Relaxed structures: Pt2NiSi3

Biaxial strain was applied to Pt2NiSi3 in the (11-20) plane. Positive strain is tensile. Indices refer to the conventional cell of the ordered crystal (R3m). The atoms and the rest of the lattice relaxed, so that the only stress is the imposed one.

Pt2NiSi3 (R3m), relaxed in HISS:
{"group": "R3m", "cell": {"a": 3.726, "c": 22.49}, "sites": [["Ni", "3a", 0, 0, 0.1049], ["Pt", "3a", 0, 0, 0.5087], ["Pt", "3a", 0, 0, 0.9922], ["Si", "3a", 0, 0, 0.3973], ["Si", "3a", 0, 0, 0.6159], ["Si", "3a", 0, 0, 0.881]]}

Pt2NiSi3 (R3m), -1% biaxial strain in the (11-20) plane, relaxed in r2SCAN:
{"group": "Cm", "cell": {"a": 6.479, "b": 3.832, "c": 7.686, "beta": 106.32}, "sites": [["Ni", "2a", 0.1027, 0, 0.3188], ["Pt", "2a", 0.0083, 0.5, 0.5252], ["Pt", "2a", 0.4938, 0.5, 0.9777], ["Si", "2a", 0.1149, 0.5, 0.8517], ["Si", "2a", 0.383, 0.5, 0.6385], ["Si", "2a", 0.3973, 0, 0.188]]}

Pt2NiSi3 (R3m), -1% biaxial strain in the (11-20) plane, relaxed in PBEsol:
{"group": "Cm", "cell": {"a": 6.468, "b": 3.829, "c": 7.643, "beta": 106.39}, "sites": [["Ni", "2a", 0.1031, 0, 0.3208], ["Pt", "2a", 0.0079, 0.5, 0.5245], ["Pt", "2a", 0.4943, 0.5, 0.9791], ["Si", "2a", 0.1152, 0.5, 0.8531], ["Si", "2a", 0.3827, 0.5, 0.6368], ["Si", "2a", 0.3967, 0, 0.1856]]}

Pt2NiSi3 (R3m), -1% biaxial strain in the (11-20) plane, relaxed in HISS:
{"group": "Cm", "cell": {"a": 6.39, "b": 3.777, "c": 7.721, "beta": 106.01}, "sites": [["Ni", "2a", 0.1021, 0, 0.3162], ["Pt", "2a", 0.0086, 0.5, 0.5259], ["Pt", "2a", 0.4933, 0.5, 0.9768], ["Si", "2a", 0.1139, 0.5, 0.8488], ["Si", "2a", 0.3839, 0.5, 0.6417], ["Si", "2a", 0.3982, 0, 0.1906]]}

Pt2NiSi3 (R3m), -1% biaxial strain in the (11-20) plane, relaxed in HSE06:
{"group": "Cm", "cell": {"a": 6.428, "b": 3.802, "c": 7.729, "beta": 106.09}, "sites": [["Ni", "2a", 0.1024, 0, 0.3172], ["Pt", "2a", 0.0085, 0.5, 0.5259], ["Pt", "2a", 0.4933, 0.5, 0.977], ["Si", "2a", 0.1142, 0.5, 0.8501], ["Si", "2a", 0.3835, 0.5, 0.6401], ["Si", "2a", 0.398, 0, 0.1898]]}

Pt2NiSi3 (R3m), -2% biaxial strain in the (11-20) plane, relaxed in r2SCAN:
{"group": "Cm", "cell": {"a": 6.413, "b": 3.885, "c": 7.608, "beta": 106.32}, "sites": [["Ni", "2a", 0.0994, 0, 0.3209], ["Pt", "2a", 0.0079, 0.5, 0.525], ["Pt", "2a", 0.4953, 0.5, 0.9781], ["Si", "2a", 0.1129, 0.5, 0.8531], ["Si", "2a", 0.3862, 0.5, 0.637], ["Si", "2a", 0.3982, 0, 0.186]]}

Pt2NiSi3 (R3m), -2% biaxial strain in the (11-20) plane, relaxed in PBEsol:
{"group": "Cm", "cell": {"a": 6.403, "b": 3.886, "c": 7.565, "beta": 106.39}, "sites": [["Ni", "2a", 0.0997, 0, 0.3229], ["Pt", "2a", 0.0076, 0.5, 0.5243], ["Pt", "2a", 0.4957, 0.5, 0.9794], ["Si", "2a", 0.1129, 0.5, 0.8546], ["Si", "2a", 0.3861, 0.5, 0.6351], ["Si", "2a", 0.398, 0, 0.1837]]}

Pt2NiSi3 (R3m), -2% biaxial strain in the (11-20) plane, relaxed in HISS:
{"group": "Cm", "cell": {"a": 6.325, "b": 3.832, "c": 7.643, "beta": 106.01}, "sites": [["Ni", "2a", 0.099, 0, 0.3179], ["Pt", "2a", 0.0084, 0.5, 0.5258], ["Pt", "2a", 0.4943, 0.5, 0.9769], ["Si", "2a", 0.1116, 0.5, 0.8503], ["Si", "2a", 0.3871, 0.5, 0.6401], ["Si", "2a", 0.3997, 0, 0.1889]]}

Pt2NiSi3 (R3m), -2% biaxial strain in the (11-20) plane, relaxed in HSE06:
{"group": "Cm", "cell": {"a": 6.363, "b": 3.858, "c": 7.651, "beta": 106.09}, "sites": [["Ni", "2a", 0.0993, 0, 0.319], ["Pt", "2a", 0.0083, 0.5, 0.5257], ["Pt", "2a", 0.4945, 0.5, 0.9771], ["Si", "2a", 0.1118, 0.5, 0.8516], ["Si", "2a", 0.3867, 0.5, 0.6385], ["Si", "2a", 0.3994, 0, 0.188]]}

Pt2NiSi3 (R3m), -3% biaxial strain in the (11-20) plane, relaxed in r2SCAN:
{"group": "Cm", "cell": {"a": 6.348, "b": 3.942, "c": 7.53, "beta": 106.32}, "sites": [["Ni", "2a", 0.0958, 0, 0.3233], ["Pt", "2a", 0.0075, 0.5, 0.5248], ["Pt", "2a", 0.4967, 0.5, 0.9783], ["Si", "2a", 0.1107, 0.5, 0.8549], ["Si", "2a", 0.3896, 0.5, 0.635], ["Si", "2a", 0.3998, 0, 0.1837]]}

Pt2NiSi3 (R3m), -3% biaxial strain in the (11-20) plane, relaxed in PBEsol:
{"group": "Cm", "cell": {"a": 6.338, "b": 3.947, "c": 7.488, "beta": 106.39}, "sites": [["Ni", "2a", 0.0958, 0, 0.3253], ["Pt", "2a", 0.0072, 0.5, 0.5242], ["Pt", "2a", 0.4971, 0.5, 0.9795], ["Si", "2a", 0.1105, 0.5, 0.8565], ["Si", "2a", 0.3897, 0.5, 0.633], ["Si", "2a", 0.3997, 0, 0.1815]]}

Pt2NiSi3 (R3m), -3% biaxial strain in the (11-20) plane, relaxed in HISS:
{"group": "Cm", "cell": {"a": 6.261, "b": 3.89, "c": 7.565, "beta": 106.01}, "sites": [["Ni", "2a", 0.0954, 0, 0.32], ["Pt", "2a", 0.0081, 0.5, 0.5257], ["Pt", "2a", 0.4954, 0.5, 0.977], ["Si", "2a", 0.109, 0.5, 0.8522], ["Si", "2a", 0.3906, 0.5, 0.6381], ["Si", "2a", 0.4015, 0, 0.187]]}

Pt2NiSi3 (R3m), -3% biaxial strain in the (11-20) plane, relaxed in HSE06:
{"group": "Cm", "cell": {"a": 6.298, "b": 3.918, "c": 7.573, "beta": 106.09}, "sites": [["Ni", "2a", 0.0955, 0, 0.3212], ["Pt", "2a", 0.0079, 0.5, 0.5257], ["Pt", "2a", 0.4958, 0.5, 0.9771], ["Si", "2a", 0.1094, 0.5, 0.8536], ["Si", "2a", 0.3902, 0.5, 0.6364], ["Si", "2a", 0.4011, 0, 0.186]]}

Pt2NiSi3 (R3m), -3% biaxial strain in the (11-20) plane, other dimensions held, relaxed in r2SCAN:
{"group": "Cm", "cell": {"a": 6.348, "b": 3.778, "c": 7.53, "beta": 106.32}, "sites": [["Ni", "2a", 0.1028, 0, 0.3214], ["Pt", "2a", 0.0077, 0.5, 0.5231], ["Pt", "2a", 0.4943, 0.5, 0.9801], ["Si", "2a", 0.1134, 0.5, 0.8513], ["Si", "2a", 0.3846, 0.5, 0.6398], ["Si", "2a", 0.3973, 0, 0.1842]]}

Pt2NiSi3 (R3m), -3% biaxial strain in the (11-20) plane, other dimensions held, relaxed in PBEsol:
{"group": "Cm", "cell": {"a": 6.338, "b": 3.772, "c": 7.488, "beta": 106.39}, "sites": [["Ni", "2a", 0.1032, 0, 0.3231], ["Pt", "2a", 0.0074, 0.5, 0.5225], ["Pt", "2a", 0.4946, 0.5, 0.9812], ["Si", "2a", 0.1136, 0.5, 0.8525], ["Si", "2a", 0.3843, 0.5, 0.6384], ["Si", "2a", 0.3968, 0, 0.1823]]}

Pt2NiSi3 (R3m), -3% biaxial strain in the (11-20) plane, other dimensions held, relaxed in HISS:
{"group": "Cm", "cell": {"a": 6.261, "b": 3.726, "c": 7.565, "beta": 106.01}, "sites": [["Ni", "2a", 0.1022, 0, 0.3185], ["Pt", "2a", 0.008, 0.5, 0.5239], ["Pt", "2a", 0.4936, 0.5, 0.9791], ["Si", "2a", 0.1123, 0.5, 0.8485], ["Si", "2a", 0.3855, 0.5, 0.6427], ["Si", "2a", 0.3984, 0, 0.1873]]}

Pt2NiSi3 (R3m), -3% biaxial strain in the (11-20) plane, other dimensions held, relaxed in HSE06:
{"group": "Cm", "cell": {"a": 6.298, "b": 3.749, "c": 7.573, "beta": 106.09}, "sites": [["Ni", "2a", 0.1025, 0, 0.3195], ["Pt", "2a", 0.0079, 0.5, 0.5238], ["Pt", "2a", 0.4937, 0.5, 0.9794], ["Si", "2a", 0.1126, 0.5, 0.8497], ["Si", "2a", 0.3851, 0.5, 0.6412], ["Si", "2a", 0.3981, 0, 0.1865]]}
